Relaxed structures: Li2GeBr4

In Li2GeBr4, every Br atom was replaced by Cl or I. Each began in the structure of Li2GeBr4, and the atoms and the lattice relaxed within its symmetry.

Li2GeBr4 (I4/mmm), unstable to distortion according to a learned potential, relaxed in r2SCAN+rVV10 (VASP):
{"group": "I4/mmm", "cell": {"a": 5.412, "c": 13.729}, "sites": [["Br", "4c", 0, 0.5, 0], ["Br", "4e", 0, 0, 0.1967], ["Ge", "2a", 0, 0, 0], ["Li", "4e", 0, 0, 0.3699]]}

Li2GeBr4 (I4/mmm), unstable to distortion according to a learned potential, relaxed in rev-vdW-DF2 (VASP):
{"group": "I4/mmm", "cell": {"a": 5.457, "c": 13.766}, "sites": [["Br", "4c", 0, 0.5, 0], ["Br", "4e", 0, 0, 0.1974], ["Ge", "2a", 0, 0, 0], ["Li", "4e", 0, 0, 0.3708]]}

Li2GeBr4 (I4/mmm), unstable to distortion according to a learned potential, relaxed in BEEF-vdW (VASP):
{"group": "I4/mmm", "cell": {"a": 5.603, "c": 13.902}, "sites": [["Br", "4c", 0, 0.5, 0], ["Br", "4e", 0, 0, 0.1987], ["Ge", "2a", 0, 0, 0], ["Li", "4e", 0, 0, 0.3683]]}

Li2GeCl4 (I4/mmm), unstable to distortion according to a learned potential, relaxed in rev-vdW-DF2 (VASP):
{"group": "I4/mmm", "cell": {"a": 5.183, "c": 13.066}, "sites": [["Cl", "4c", 0, 0.5, 0], ["Cl", "4e", 0, 0, 0.1972], ["Ge", "2a", 0, 0, 0], ["Li", "4e", 0, 0, 0.367]]}

Li2GeCl4 (I4/mmm), unstable to distortion according to a learned potential, relaxed in BEEF-vdW (VASP):
{"group": "I4/mmm", "cell": {"a": 5.31, "c": 13.129}, "sites": [["Cl", "4c", 0, 0.5, 0], ["Cl", "4e", 0, 0, 0.1992], ["Ge", "2a", 0, 0, 0], ["Li", "4e", 0, 0, 0.366]]}

Li2GeI4 (I4/mmm), unstable to distortion according to a learned potential, relaxed in rev-vdW-DF2 (VASP):
{"group": "I4/mmm", "cell": {"a": 5.845, "c": 14.618}, "sites": [["Ge", "2a", 0, 0, 0], ["I", "4c", 0, 0.5, 0], ["I", "4e", 0, 0, 0.1996], ["Li", "4e", 0, 0, 0.3788]]}

Li2GeI4 (I4/mmm), unstable to distortion according to a learned potential, relaxed in BEEF-vdW (VASP):
{"group": "I4/mmm", "cell": {"a": 6.01, "c": 14.724}, "sites": [["Ge", "2a", 0, 0, 0], ["I", "4c", 0, 0.5, 0], ["I", "4e", 0, 0, 0.2013], ["Li", "4e", 0, 0, 0.3775]]}

Li2GeCl4 (I4/mmm), held on the lattice of Li2GeBr4, relaxed in r2SCAN+rVV10 (VASP):
{"group": "I4/mmm", "cell": {"a": 5.412, "c": 13.727}, "sites": [["Cl", "4c", 0, 0.5, 0], ["Cl", "4e", 0, 0, 0.1904], ["Ge", "2a", 0, 0, 0], ["Li", "4e", 0, 0, 0.3549]]}

Li2GeCl4 (I4/mmm), held on the lattice of Li2GeBr4, relaxed in rev-vdW-DF2 (VASP):
{"group": "I4/mmm", "cell": {"a": 5.457, "c": 13.766}, "sites": [["Cl", "4c", 0, 0.5, 0], ["Cl", "4e", 0, 0, 0.1911], ["Ge", "2a", 0, 0, 0], ["Li", "4e", 0, 0, 0.3553]]}

Li2GeCl4 (I4/mmm), held on the lattice of Li2GeBr4, relaxed in BEEF-vdW (VASP):
{"group": "I4/mmm", "cell": {"a": 5.604, "c": 13.893}, "sites": [["Cl", "4c", 0, 0.5, 0], ["Cl", "4e", 0, 0, 0.1924], ["Ge", "2a", 0, 0, 0], ["Li", "4e", 0, 0, 0.3519]]}
